Computed properties of WHfSe4 (P-6m2)

WHfSe4 was derived from WMoS4 (P-6m2; itself made from MoS2 by substitution) by replacing S by Se, then replacing Mo by Hf.

How was it computed?
PBE+D3(BJ): plane-wave DFT (GPAW), gave the structure

Computing times, on virtual CPUs of a shared server
Method | k-points | One run
PBE+D3(BJ) (GPAW) | 14×14×3 | 99 s on 2 CPUs
r2SCAN (VASP) | 14×14×3 | not given
HSE06 (VASP) | 8×8×2 | not given
One run is the wall time to compute the 6-atom cell from scratch, at fixed geometry with those k-points, plus any analysis of its bands, orbitals and charges, which differs between methods.

The density of states is a broadened average over interpolated bands, and can be 20% or more from the value at the Fermi level itself.

Where are the atoms?
The crystal is hexagonal (P-6m2). Its primitive cell in POSCAR format:
WHfSe4
1.0
3.4521 0 0
-1.7261 2.9896 0
0 0 12.7268
Se Hf W
4 1 1
Direct
0.6667 0.3333 0.3725
0.3333 0.6667 0.1362
0.6667 0.3333 0.6275
0.3333 0.6667 0.8638
0.6667 0.3333 0
0.3333 0.6667 0.5

What is known of its stability?
At 0 K, local-orbital optB88-vdW in the program CP2K finds no imaginary vibration at the zone centre.

What does the calculation predict?
Formation energy (eV/atom): PBE+D3(BJ) gives −0.793
Volume per atom (Å³): PBE+D3(BJ) gives 21.89
Density of states at E_F (states/eV per atom): PBE+D3(BJ) gives 0.17

It has no band gap in PBE+D3(BJ), and the states at the Fermi level are mainly Hf d, W d and Se p.